Sc4Au3Zn (P4/mmm)

Sc4Au3Zn was derived from Sc4Pd3Zn (P4/mmm) by replacing Pd by Au.

PBEsol: plane-wave DFT (VASP), gave the structure
HSE06: hybrid DFT (VASP), at the PBEsol geometry
MACE-MPA-0: machine-learned potential, relaxed for itself
r2SCAN: meta-GGA DFT (GPAW), relaxed for itself

Computing times, on virtual CPUs of a shared Intel Xeon server
Method | k-points | One run
PBEsol (VASP) | 11×11×3 | not given
r2SCAN (GPAW) | 11×11×3 | 2.5 min on 8 CPUs
HSE06 (VASP) | 12×12×4 | not given
MACE-MPA-0 | n/a | under 1 s on 1 CPU
One run is the wall time to compute the 8-atom cell from scratch, at fixed geometry with those k-points, plus any analysis of its bands, orbitals and charges, which differs between methods. HSE06 (VASP) takes its exact exchange from every second k-point along each axis.

HSE06 tends to make a metal's bands too wide and its moments too large, so a GGA is often nearer to measurement. The density of states is a broadened average over interpolated bands, and can be 20% or more from the value at the Fermi level itself.

Property | PBEsol | HSE06 | MACE-MPA-0 | r2SCAN
Formation energy (eV/atom) | −0.722 | n/a | −0.703 | −0.782
Volume per atom (Å³) | 18.64 | n/a | 19.52 | 19.18
Bulk modulus (GPa) | 107 | n/a | 79 | n/a
Density of states at E_F (states/eV per atom) | 0.76 | 0.43 | n/a | 0.61
Shear modulus (GPa) | 43 | n/a | 40 | n/a
Debye temperature from elasticity (K) | 269 | n/a | 263 | n/a

It has no band gap in PBEsol, and the states at the Fermi level are mainly Sc d. It has none in HSE06 either.

At 0 K, PBEsol finds no imaginary vibration at the zone centre.

The crystal is tetragonal (P4/mmm). Its primitive cell in JSON:
{"lattice_angstrom": [[3.3467, 0.0, 0.0], [0.0, 3.3467, 0.0], [0.0, 0.0, 13.3161]], "species": ["Sc", "Sc", "Sc", "Sc", "Zn", "Au", "Au", "Au"], "fractional": [[0.0, 0.0, 0.1269], [0.0, 0.0, 0.8731], [0.0, 0.0, 0.3785], [0.0, 0.0, 0.6215], [0.5, 0.5, 0.5], [0.5, 0.5, 0.0], [0.5, 0.5, 0.2562], [0.5, 0.5, 0.7438]]}